Crystal record: HfZr3Ge4 (Cm)

HfZr3Ge4 was derived from ZrGe (Cmcm) by replacing 25% of the Zr by Hf in an ordered pattern.

How was it computed?
The geometry is from r2SCAN (our DFT code, 500 eV cutoff) under symmetry constraints. Values from PBEsol (our DFT code) and the machine-learned potential PET-OMAD-S follow a separate relaxation.

Computing times, on virtual CPUs of a shared AMD EPYC server
Method | k-points | One run
r2SCAN (our DFT code) | 8×8×8 | 3.3 min on 1 CPU
PBEsol (our DFT code) | 8×8×8 | 2.3 min on 1 CPU
LAK (VASP) | 8×8×8 | not given
TM (VASP) | 8×8×8 | not given
PET-OMAD-S | n/a | under 1 s on 1 CPU
One run is the wall time to compute the 8-atom cell from scratch, at fixed geometry with those k-points, plus any analysis of its bands, orbitals and charges, which differs between methods.

The density of states is a broadened average over interpolated bands, and can be 20% or more from the value at the Fermi level itself.

Where are the atoms?
The crystal is monoclinic (Cm). Its primitive cell in fractional coordinates:
a, b, c = 5.399, 5.427, 5.427 Å; α, β, γ = 89.13°, 104.31°, 75.69°
Ge 0.1789 0.5807 0.1693
Ge 0.1746 0.0812 0.6688
Ge 0.8232 0.4193 0.8311
Ge 0.8232 0.9189 0.3307
Hf 0.7166 0.4457 0.3043
Zr 0.7147 0.9462 0.8038
Zr 0.2844 0.5536 0.6955
Zr 0.2844 0.0545 0.1964

What does the calculation predict?
Property | r2SCAN | PBEsol | PET-OMAD-S
Formation energy (eV/atom) | −0.819 | −0.851 | −0.864
Volume per atom (Å³) | 18.60 | 18.16 | 18.22
Bulk modulus (GPa) | n/a | n/a | 124
Density of states within 0.4 eV of E_F (states/eV per atom) | 0.36 | 0.37 | n/a

It has no band gap in r2SCAN.

What is known of its stability?
At 0 K, r2SCAN finds no imaginary vibration at the zone centre.